Monoclinic CdZn3Se3Te from first principles

The starting structure is that of ZnSe (P6_3mc), with 1/4 of the Se replaced by Te and 1/4 of the Zn replaced by Cd in one ordered arrangement.

The geometry is from PBEsol (GPAW, 550 eV cutoff) under symmetry constraints. Values from the machine-learned potential SevenNet-0 follow a separate relaxation.

Computing times, on virtual CPUs of a shared server
Method | k-points | One run
PBEsol (GPAW) | 6×4×6 | 4.8 min on 6 CPUs
SevenNet-0 | n/a | under 1 s on 1 CPU
One run is the wall time to compute the 8-atom cell from scratch, at fixed geometry with those k-points, plus any analysis of its bands, orbitals and charges, which differs between methods.

The crystal is monoclinic (Cm). Its primitive cell in extended XYZ format, in Å:
8
Lattice="0 4.1117 0 -3.3271 0 6.3253 4.3626 -2.0559 6.343" pbc="T T T"
Zn 0.77 0 5.745
Zn -2.743 2.056 5.22
Zn -0.733 2.056 9.065
Se 0.842 2.056 7.139
Se -1.487 0 4.701
Se 2.724 0 4.141
Cd 3.07 2.056 8.457
Te 0.349 2.056 1.453

Cd has 2 Se at 2.59 and 2 Te at 2.71 Å.

At 0 K, SevenNet-0 finds no imaginary vibration in a supercell of 16 atoms.

Property | PBEsol | SevenNet-0
Formation energy (eV/atom) | −0.533 | −0.609
Bulk modulus (GPa) | n/a | 47

LAK in the program VASP has no result, as its relaxation didn't settle in 14 steps.